Relaxed structures: CdIn2O4

In CdIn2O4, every Cd atom was replaced by Mg or Ca. Each began in the structure of CdIn2O4, and the atoms and the lattice relaxed within its symmetry.

MgIn2O4 (Fd-3m), relaxed in HSE06 (VASP):
{"group": "Fd-3m", "origin": 2, "cell": {"a": 8.941}, "sites": [["In", "16d", 0, 0, 0.5], ["Mg", "8a", 0.125, 0.125, 0.125], ["O", "32e", 0.0063, 0.0063, 0.7437]]}

CaIn2O4 (Fd-3m), relaxed in LDA (CP2K):
{"group": "Fd-3m", "origin": 2, "cell": {"a": 9.225}, "sites": [["Ca", "8a", 0.125, 0.125, 0.125], ["In", "16d", 0, 0, 0.5], ["O", "32e", 0.0137, 0.0137, 0.7363]]}

MgIn2O4 (Fd-3m), held on the lattice of CdIn2O4, relaxed in r2SCAN (our DFT code):
{"group": "Fd-3m", "origin": 2, "cell": {"a": 9.201}, "sites": [["In", "16d", 0, 0, 0.5], ["Mg", "8a", 0.125, 0.125, 0.125], ["O", "32e", 0.0079, 0.0079, 0.7421]]}

MgIn2O4 (Fd-3m), held on the lattice of CdIn2O4, relaxed in PBEsol (our DFT code):
{"group": "Fd-3m", "origin": 2, "cell": {"a": 9.191}, "sites": [["In", "16d", 0, 0, 0.5], ["Mg", "8a", 0.125, 0.125, 0.125], ["O", "32e", 0.0078, 0.0078, 0.7422]]}

MgIn2O4 (Fd-3m), held on the lattice of CdIn2O4, relaxed in HSE06 (VASP):
{"group": "Fd-3m", "origin": 2, "cell": {"a": 9.211}, "sites": [["In", "16d", 0, 0, 0.5], ["Mg", "8a", 0.125, 0.125, 0.125], ["O", "32e", 0.0082, 0.0082, 0.7418]]}
